Computed properties of LuFe (P-6m2)

The starting structure is that of HfZr (P-6m2), with Hf replaced by Fe and Zr replaced by Lu.

We optimised the atoms and lattice with plane-wave PBE in VASP, keeping the symmetry. We then ran r2SCAN (VASP) on the result. For comparison we relaxed it with the machine-learned potential SevenNet-l3i5.

Computing times, on virtual CPUs of a shared server
Method | k-points | One run
PBE (VASP) | 12×12×9 | 97 s on 1 CPU
r2SCAN (VASP) | 12×12×9 | 3.6 min on 2 CPUs
SevenNet-l3i5 | n/a | under 1 s on 1 CPU
One run is the wall time to compute the 2-atom cell from scratch, at fixed geometry with those k-points, plus any analysis of its bands, orbitals and charges, which differs between methods.

A machine-learned potential finds that this structure, once disturbed, distorts and gains at least 337 meV per atom. The density of states is a broadened average over interpolated bands, and can be 20% or more from the value at the Fermi level itself. The Fermi velocity is from interpolated bands, which at times puts it 10 to 20% too low. Bulk LuFe was computed with parallel spins. At its relaxed geometry under PBE, the lower of two antiparallel starts ends about 60 meV per magnetic atom higher, and no other order was tried.

Property | Method and value
Formation energy (eV/atom) | PBE gives 0.413, SevenNet-l3i5 gives 0.315
Spin moment per atom (μB) | PBE gives 0.77, r2SCAN gives 0.81
Volume per atom (Å³) | PBE gives 19.69, SevenNet-l3i5 gives 18.93
Density of states at E_F (states/eV per atom) | PBE gives 1.54, r2SCAN gives 1.26
Mean Fermi velocity (10⁵ m/s) | PBE gives 1.8, r2SCAN gives 2.3

It has no band gap in PBE, and the states at the Fermi level are mainly Fe d.

At 0 K, SevenNet-l3i5 finds it unstable against strain. In PBE it is unstable against its elements.

{"space_group": "P-6m2 (No. 187)", "abc_angstrom": [3.375, 3.375, 3.99], "angles": [90, 90, 120], "sites": [["Fe", "1b", 0, 0, 0.5], ["Lu", "1e", 0.6667, 0.3333, 0]]}